Relaxed structures: Ga5Al3Sb4As4

A uniaxial stress strained Ga5Al3Sb4As4 along [100]. Positive strain is tensile. Indices refer to the conventional cell of the ordered crystal (Amm2). The atoms and the rest of the lattice relaxed, so that the only stress is the imposed one.

Ga5Al3Sb4As4 (Amm2), relaxed in r2SCAN:
{"group": "Amm2", "cell": {"a": 4.182, "b": 16.719, "c": 11.833}, "sites": [["Al", "2b", 0.5, 0, 0.6161], ["Al", "4d", 0, 0.1251, 0.3847], ["As", "4e", 0.5, 0.1251, 0.5], ["As", "4e", 0.5, 0.1252, 0.9997], ["Ga", "2b", 0.5, 0, 0.1156], ["Ga", "4d", 0, 0.1251, 0.8835], ["Ga", "4e", 0.5, 0.2498, 0.1166], ["Sb", "2a", 0, 0, 0.249], ["Sb", "2a", 0, 0, 0.751], ["Sb", "4d", 0, 0.25, 0.7497]]}

Ga5Al3Sb4As4 (Amm2), -3% uniaxial strain along [100], relaxed in r2SCAN:
{"group": "Amm2", "cell": {"a": 4.056, "b": 16.732, "c": 11.984}, "sites": [["Al", "2b", 0.5, 0, 0.6152], ["Al", "4d", 0, 0.1251, 0.3835], ["As", "4e", 0.5, 0.1251, 0.5011], ["As", "4e", 0.5, 0.1252, 0.0006], ["Ga", "2b", 0.5, 0, 0.1143], ["Ga", "4d", 0, 0.1251, 0.8826], ["Ga", "4e", 0.5, 0.2498, 0.1155], ["Sb", "2a", 0, 0, 0.25], ["Sb", "2a", 0, 0, 0.7524], ["Sb", "4d", 0, 0.2499, 0.7507]]}

Ga5Al3Sb4As4 (Amm2), -3% uniaxial strain along [100], relaxed in PBEsol:
{"group": "Amm2", "cell": {"a": 4.048, "b": 16.699, "c": 11.959}, "sites": [["Al", "2b", 0.5, 0, 0.6151], ["Al", "4d", 0, 0.125, 0.3834], ["As", "4e", 0.5, 0.1252, 0.0007], ["As", "4e", 0.5, 0.1253, 0.5014], ["Ga", "2b", 0.5, 0, 0.114], ["Ga", "4d", 0, 0.1252, 0.8825], ["Ga", "4e", 0.5, 0.2497, 0.1154], ["Sb", "2a", 0, 0, 0.2498], ["Sb", "2a", 0, 0, 0.7527], ["Sb", "4d", 0, 0.2499, 0.7507]]}

Ga5Al3Sb4As4 (Amm2), -1.5% uniaxial strain along [100], relaxed in r2SCAN:
{"group": "Amm2", "cell": {"a": 4.119, "b": 16.725, "c": 11.909}, "sites": [["Al", "2b", 0.5, 0, 0.6156], ["Al", "4d", 0, 0.1251, 0.3841], ["As", "4e", 0.5, 0.1251, 0.5005], ["As", "4e", 0.5, 0.1252, 0.0002], ["Ga", "2b", 0.5, 0, 0.115], ["Ga", "4d", 0, 0.1251, 0.883], ["Ga", "4e", 0.5, 0.2498, 0.1161], ["Sb", "2a", 0, 0, 0.2495], ["Sb", "2a", 0, 0, 0.7517], ["Sb", "4d", 0, 0.2499, 0.7502]]}

Ga5Al3Sb4As4 (Amm2), -1.5% uniaxial strain along [100], relaxed in PBEsol:
{"group": "Amm2", "cell": {"a": 4.11, "b": 16.686, "c": 11.88}, "sites": [["Al", "2b", 0.5, 0, 0.6156], ["Al", "4d", 0, 0.125, 0.3841], ["As", "4e", 0.5, 0.1252, 0.0001], ["As", "4e", 0.5, 0.1253, 0.5008], ["Ga", "2b", 0.5, 0, 0.1147], ["Ga", "4d", 0, 0.1252, 0.8831], ["Ga", "4e", 0.5, 0.2497, 0.116], ["Sb", "2a", 0, 0, 0.2492], ["Sb", "2a", 0, 0, 0.752], ["Sb", "4d", 0, 0.2499, 0.7501]]}

Ga5Al3Sb4As4 (Amm2), +1.5% uniaxial strain along [100], relaxed in r2SCAN:
{"group": "Amm2", "cell": {"a": 4.244, "b": 16.715, "c": 11.755}, "sites": [["Al", "2b", 0.5, 0, 0.6165], ["Al", "4d", 0, 0.125, 0.3853], ["As", "4e", 0.5, 0.1251, 0.4994], ["As", "4e", 0.5, 0.1251, 0.9993], ["Ga", "2b", 0.5, 0, 0.1162], ["Ga", "4d", 0, 0.1251, 0.8839], ["Ga", "4e", 0.5, 0.2498, 0.1171], ["Sb", "2a", 0, 0, 0.2486], ["Sb", "2a", 0, 0, 0.7503], ["Sb", "4d", 0, 0.25, 0.2492]]}

Ga5Al3Sb4As4 (Amm2), +1.5% uniaxial strain along [100], relaxed in PBEsol:
{"group": "Amm2", "cell": {"a": 4.236, "b": 16.672, "c": 11.717}, "sites": [["Al", "2b", 0.5, 0, 0.6165], ["Al", "4d", 0, 0.125, 0.3854], ["As", "4e", 0.5, 0.1252, 0.9992], ["As", "4e", 0.5, 0.1253, 0.4995], ["Ga", "2b", 0.5, 0, 0.116], ["Ga", "4d", 0, 0.1252, 0.884], ["Ga", "4e", 0.5, 0.2497, 0.1171], ["Sb", "2a", 0, 0, 0.2483], ["Sb", "2a", 0, 0, 0.7505], ["Sb", "4d", 0, 0.25, 0.2491]]}

Ga5Al3Sb4As4 (Amm2), +3% uniaxial strain along [100], relaxed in r2SCAN:
{"group": "Amm2", "cell": {"a": 4.307, "b": 16.711, "c": 11.676}, "sites": [["Al", "2b", 0.5, 0, 0.6169], ["Al", "4d", 0, 0.125, 0.3859], ["As", "4e", 0.5, 0.1251, 0.9989], ["As", "4e", 0.5, 0.1251, 0.4989], ["Ga", "2b", 0.5, 0, 0.1168], ["Ga", "4d", 0, 0.1251, 0.8843], ["Ga", "4e", 0.5, 0.2498, 0.1176], ["Sb", "2a", 0, 0, 0.2482], ["Sb", "2a", 0, 0, 0.7496], ["Sb", "4d", 0, 0.2499, 0.2487]]}

Ga5Al3Sb4As4 (Amm2), +3% uniaxial strain along [100], relaxed in PBEsol:
{"group": "Amm2", "cell": {"a": 4.298, "b": 16.669, "c": 11.632}, "sites": [["Al", "2b", 0.5, 0, 0.6169], ["Al", "4d", 0, 0.1249, 0.3861], ["As", "4e", 0.5, 0.1251, 0.9987], ["As", "4e", 0.5, 0.1253, 0.4989], ["Ga", "2b", 0.5, 0, 0.1166], ["Ga", "4d", 0, 0.1252, 0.8845], ["Ga", "4e", 0.5, 0.2496, 0.1177], ["Sb", "2a", 0, 0, 0.2478], ["Sb", "2a", 0, 0, 0.7498], ["Sb", "4d", 0, 0.2499, 0.2485]]}

Ga5Al3Sb4As4 (Amm2), +3% uniaxial strain along [100], other dimensions held, relaxed in r2SCAN:
{"group": "Amm2", "cell": {"a": 4.307, "b": 16.719, "c": 11.833}, "sites": [["Al", "2b", 0.5, 0, 0.617], ["Al", "4d", 0, 0.125, 0.3856], ["As", "4e", 0.5, 0.1251, 0.499], ["As", "4e", 0.5, 0.1251, 0.999], ["Ga", "2b", 0.5, 0, 0.1168], ["Ga", "4d", 0, 0.1251, 0.8841], ["Ga", "4e", 0.5, 0.2498, 0.1177], ["Sb", "2a", 0, 0, 0.2482], ["Sb", "2a", 0, 0, 0.7497], ["Sb", "4d", 0, 0.2499, 0.2487]]}

Ga5Al3Sb4As4 (Amm2), +3% uniaxial strain along [100], other dimensions held, relaxed in PBEsol:
{"group": "Amm2", "cell": {"a": 4.298, "b": 16.678, "c": 11.8}, "sites": [["Al", "2b", 0.5, 0, 0.6171], ["Al", "4d", 0, 0.1249, 0.3858], ["As", "4e", 0.5, 0.1251, 0.9988], ["As", "4e", 0.5, 0.1253, 0.4991], ["Ga", "2b", 0.5, 0, 0.1166], ["Ga", "4d", 0, 0.1252, 0.8844], ["Ga", "4e", 0.5, 0.2497, 0.1177], ["Sb", "2a", 0, 0, 0.2478], ["Sb", "2a", 0, 0, 0.7499], ["Sb", "4d", 0, 0.2499, 0.2486]]}
